Computed properties of ZrTiNbN3 (P312)

This crystal was modelled from ZrTiMoN3 (P312; itself made from MoN by substitution) by replacing Mo by Nb.

How was it computed?
The geometry is from r2SCAN (our DFT code, 500 eV cutoff) under symmetry constraints. Values from the hybrid HSE06 (our DFT code) follow a separate relaxation.

Computing times, on virtual CPUs of a shared AMD EPYC server
Method | k-points | One run
r2SCAN (our DFT code) | 8×8×6 | 73 s on 1 CPU
SCAN (VASP) | 8×8×6 | not given
mBEEF (VASP) | 8×8×6 | not given
HSE06 (our DFT code) | 8×8×6 | 1.9 min on 8 CPUs
HISS (our DFT code) | 8×8×6 | 2.2 min on 8 CPUs
One run is the wall time to compute the 12-atom cell from scratch, at fixed geometry with those k-points, plus any analysis of its bands, orbitals and charges, which differs between methods.

The resistivity is only the part that phonons cause in a perfect, ordered crystal, by the Boltzmann equation with harmonic phonons and no thermal expansion. In tests, half of 74 compounds measured 1.1 to 2 times r2SCAN's value, or 1.2 to 2.1 times PBEsol's, in part from their defects. A quarter measured more, carbides often several times as much, and a few about a third less than was computed. With a mean free path under about 3 nm a real metal's resistivity begins to saturate. That is left out, and may be why PBEsol puts titanium's and vanadium's about 25% high. Vanadium's is 60% high in r2SCAN, which makes its coupling too strong. The mean over directions is the inverse of the mean conductivity, and is near a polycrystal's value. HSE06 tends to make a metal's bands too wide and its moments too large, so a GGA is often nearer to measurement.

What does the calculation predict?
Property | r2SCAN | HSE06
Formation energy (eV/atom) | −1.406 | −1.301
Volume per atom (Å³) | 11.06 | 10.88
Resistivity from phonons at 300 K (mean over directions), in μΩ cm | 50.2 | n/a

It has no band gap in r2SCAN, and the states at the Fermi level are mainly Nb d and Ti d. It has none in HSE06 or HISS either. PBEsol in our DFT code disagrees on the resistivity from phonons at 300 K (mean over directions), giving 34.4 μΩ cm.

What is known of its stability?
At 0 K, r2SCAN finds no imaginary vibration in a supercell of 96 atoms.

Where are the atoms?
The crystal is trigonal (P312). Its primitive cell in fractional coordinates:
a, b, c = 5.239, 5.239, 5.585 Å; α, β, γ = 90°, 90°, 120°
N 0.3364 0.9965 0.2672
N 0.3364 0.3399 0.7328
N 0.6601 0.6636 0.2672
N 0.6601 0.9965 0.7328
N 0.0035 0.3399 0.2672
N 0.0035 0.6636 0.7328
Ti 0.3333 0.6667 0.5
Ti 0.6667 0.3333 0.5
Zr 0 0 0
Zr 0.6667 0.3333 0
Nb 0 0 0.5
Nb 0.3333 0.6667 0